Cubic YRhZn4 from first principles

The starting structure is a calculated one from the Alexandria database (agm003202415).

The geometry is from r2SCAN (VASP, 450 eV cutoff) under symmetry constraints. Single-point runs followed with RPA@r2SCAN (VASP). Values from PBEsol (VASP) and the machine-learned potential MACE-MPA-0 follow a separate relaxation.

Computing times, on virtual CPUs of a shared AMD EPYC server
Method | k-points | One run
r2SCAN (VASP) | 10×10×10 | not given
PBEsol (VASP) | 10×10×10 | not given
HLE17 (VASP) | 10×10×10 | not given
r2SCAN+rVV10 (VASP) | 10×10×10 | not given
RPA@r2SCAN (VASP) | n/a | not given
MACE-MPA-0 | n/a | under 1 s on 1 CPU
PBEsol+DMFT (w2dynamics) | 14×14×14 | 7.5 min on 8 CPUs
One run is the wall time to compute the 6-atom cell from scratch, at fixed geometry with those k-points, plus any analysis of its bands, orbitals and charges, which differs between methods. The RPA's time for a cell covers about twenty starts of its program, on the primitive cell and several k-meshes, which count as one run. DMFT's k-points and times are for primitive cells, which can have fewer atoms, and one run covers its bands and all the iterations of its loop.

The RPA's numerical error is about 5 meV per atom in a crystal with a clear gap and 15 in one without, or at times three times that, so it doesn't resolve smaller differences. Optical values are for the mean permittivity over polarisations, from direct transitions, broadened by 0.1 eV or more, and lack excitons, local fields and phonons. They have a k-mesh of their own (16×16×16), which can leave them a few per cent off. The onset of absorption is not the band gap. In tests on known crystals, it was typically 23% too low in PBEsol and 8% too low in r2SCAN. In tests on known crystals, the index and extinction at 193 nm were typically 0.1 off, and at times 0.6. A method whose gap is too narrow can find absorption in a crystal that is really transparent at that wavelength.

Band gap (eV): r2SCAN gives 0.40, PBEsol gives 0.37
Formation energy (eV/atom): r2SCAN gives −0.521, PBEsol gives −0.482, RPA@r2SCAN gives −0.506, MACE-MPA-0 gives −0.467
Volume per atom (Å³): r2SCAN gives 15.46, PBEsol gives 15.13, MACE-MPA-0 gives 15.54
Onset of strong absorption (10 per μm), in eV: r2SCAN gives 1.16, PBEsol gives 1.09
Reflectance at 589 nm (%): r2SCAN gives 62.2, PBEsol gives 65.9
Refractive index at 589 nm: r2SCAN gives 5.15, PBEsol gives 4.39
Extinction coefficient at 193 nm: r2SCAN gives 1.80, PBEsol gives 2.03
Bulk modulus (GPa): MACE-MPA-0 gives 130

In r2SCAN the gap is indirect; the conduction edge is mainly Rh d and Zn p. HLE17 in the program VASP disagrees on the refractive index at 589 nm, giving 2.51. Dynamical mean-field theory (PBEsol+DMFT in w2dynamics; U = 4.5 eV and J = 0.67 eV on Rh d) describes the paramagnet at 600 K. Such results depend on U and J, and a gap is typically 0.6 eV off. The paramagnet is an insulator, whose states are 13% Rh d just below the gap and 23% just above. It has a gap of about 0.4 eV and no large unscreened d moment.

At 0 K, MACE-MPA-0 finds no imaginary vibration in a supercell of 48 atoms.

The crystal is cubic, F-43m (No. 216), with a = 7.185 Å. Its sites are Zn 16e (0.124, 0.124, 0.624); Y 4a (0, 0, 0); Rh 4c (1/4, 1/4, 1/4).